Relaxed structures: WMo3S5Se3

In WMo3S5Se3, a fraction x of the S atoms was replaced by Te. Every composition used one cell of 12 atoms with 5 of these sites, and the atoms and the lattice relaxed.

WMo3S5Se3 (Pm), relaxed in r2SCAN+rVV10 (VASP):
{"group": "Pm", "cell": {"a": 5.576, "b": 3.224, "c": 12.78, "beta": 90.45}, "sites": [["Mo", "1a", 0.8254, 0, 0.7545], ["Mo", "1b", 0.331, 0.5, 0.754], ["Mo", "1b", 0.673, 0.5, 0.2479], ["S", "1a", 0.1641, 0, 0.8731], ["S", "1a", 0.8412, 0, 0.3671], ["S", "1b", 0.3359, 0.5, 0.1292], ["S", "1b", 0.66, 0.5, 0.6338], ["S", "1b", 0.6634, 0.5, 0.8755], ["Se", "1a", 0.1582, 0, 0.6211], ["Se", "1a", 0.8358, 0, 0.1137], ["Se", "1b", 0.3414, 0.5, 0.382], ["W", "1a", 0.1706, 0, 0.2482]]}

WMo3TeS4Se3 (Pm), relaxed in rev-vdW-DF2 (VASP):
{"group": "Pm", "cell": {"a": 5.627, "b": 3.263, "c": 12.989, "beta": 91.54}, "sites": [["Mo", "1a", 0.8311, 0, 0.7437], ["Mo", "1b", 0.3494, 0.5, 0.7427], ["Mo", "1b", 0.6614, 0.5, 0.2535], ["S", "1a", 0.8341, 0, 0.3707], ["S", "1b", 0.3195, 0.5, 0.1371], ["S", "1b", 0.6685, 0.5, 0.6233], ["S", "1b", 0.6809, 0.5, 0.8627], ["Se", "1a", 0.1635, 0, 0.6154], ["Se", "1a", 0.8162, 0, 0.1203], ["Se", "1b", 0.3349, 0.5, 0.3858], ["Te", "1a", 0.1825, 0, 0.8913], ["W", "1a", 0.158, 0, 0.2535]]}

WMo3Te3S2Se3 (Pm), relaxed in rev-vdW-DF2 (VASP):
{"group": "Pm", "cell": {"a": 5.77, "b": 3.354, "c": 13.438, "beta": 90.89}, "sites": [["Mo", "1a", 0.8627, 0, 0.7431], ["Mo", "1b", 0.3551, 0.5, 0.7439], ["Mo", "1b", 0.641, 0.5, 0.2529], ["S", "1a", 0.1954, 0, 0.8541], ["S", "1b", 0.6867, 0.5, 0.6352], ["Se", "1a", 0.1905, 0, 0.6166], ["Se", "1a", 0.8045, 0, 0.1316], ["Se", "1b", 0.3131, 0.5, 0.376], ["Te", "1a", 0.8101, 0, 0.3961], ["Te", "1b", 0.3013, 0.5, 0.11], ["Te", "1b", 0.6984, 0.5, 0.8867], ["W", "1a", 0.1411, 0, 0.2538]]}

WMo3Te4SSe3 (Pm), relaxed in rev-vdW-DF2 (VASP):
{"group": "Pm", "cell": {"a": 5.853, "b": 3.397, "c": 13.897, "beta": 90.46}, "sites": [["Mo", "1a", 0.8004, 0, 0.2478], ["Mo", "1b", 0.309, 0.5, 0.2473], ["Mo", "1b", 0.6959, 0.5, 0.7496], ["S", "1b", 0.6363, 0.5, 0.1429], ["Se", "1a", 0.1401, 0, 0.3634], ["Se", "1a", 0.8634, 0, 0.867], ["Se", "1b", 0.3588, 0.5, 0.6332], ["Te", "1a", 0.1341, 0, 0.1114], ["Te", "1a", 0.8597, 0, 0.6135], ["Te", "1b", 0.3673, 0.5, 0.8872], ["Te", "1b", 0.6402, 0.5, 0.3859], ["W", "1a", 0.1948, 0, 0.7508]]}

WMo3Te5Se3 (Pm), relaxed in r2SCAN+rVV10 (VASP):
{"group": "Pm", "cell": {"a": 5.969, "b": 3.453, "c": 14.04, "beta": 90.84}, "sites": [["Mo", "1a", 0.8286, 0, 0.7451], ["Mo", "1b", 0.3176, 0.5, 0.7462], ["Mo", "1b", 0.6778, 0.5, 0.2514], ["Se", "1a", 0.1542, 0, 0.6314], ["Se", "1a", 0.8407, 0, 0.1379], ["Se", "1b", 0.3468, 0.5, 0.3643], ["Te", "1a", 0.1606, 0, 0.8787], ["Te", "1a", 0.8478, 0, 0.3841], ["Te", "1b", 0.3393, 0.5, 0.1192], ["Te", "1b", 0.6498, 0.5, 0.6157], ["Te", "1b", 0.6614, 0.5, 0.8748], ["W", "1a", 0.1754, 0, 0.2511]]}

WMo3Te5Se3 (Pm), relaxed in rev-vdW-DF2 (VASP):
{"group": "Pm", "cell": {"a": 5.954, "b": 3.446, "c": 13.914, "beta": 90.85}, "sites": [["Mo", "1a", 0.8281, 0, 0.7451], ["Mo", "1b", 0.3173, 0.5, 0.7463], ["Mo", "1b", 0.6781, 0.5, 0.2512], ["Se", "1a", 0.1538, 0, 0.6291], ["Se", "1a", 0.8406, 0, 0.1353], ["Se", "1b", 0.3476, 0.5, 0.3668], ["Te", "1a", 0.1601, 0, 0.8812], ["Te", "1a", 0.848, 0, 0.3863], ["Te", "1b", 0.3398, 0.5, 0.1166], ["Te", "1b", 0.6491, 0.5, 0.6135], ["Te", "1b", 0.6614, 0.5, 0.8774], ["W", "1a", 0.176, 0, 0.2512]]}
